Relaxed structures: FePt3Ni8

In FePt3Ni8, every Ni atom was replaced by Co or Pd. Each began in the structure of FePt3Ni8, and the atoms and the lattice relaxed within its symmetry.

FePt3Pd8 (P2/m), held on the lattice of FePt3Ni8, spin-polarized, relaxed in PBEsol (VASP):
{"group": "P2/m", "cell": {"a": 5.104, "b": 3.606, "c": 8.061, "beta": 108.41}, "sites": [["Fe", "1b", 0, 0.5, 0], ["Pd", "1c", 0, 0, 0.5], ["Pd", "1e", 0.5, 0.5, 0], ["Pd", "2m", 0.3291, 0, 0.1631], ["Pd", "2n", 0.1648, 0.5, 0.3278], ["Pd", "2n", 0.3324, 0.5, 0.6658], ["Pt", "1g", 0.5, 0, 0.5], ["Pt", "2m", 0.1638, 0, 0.8373]]}
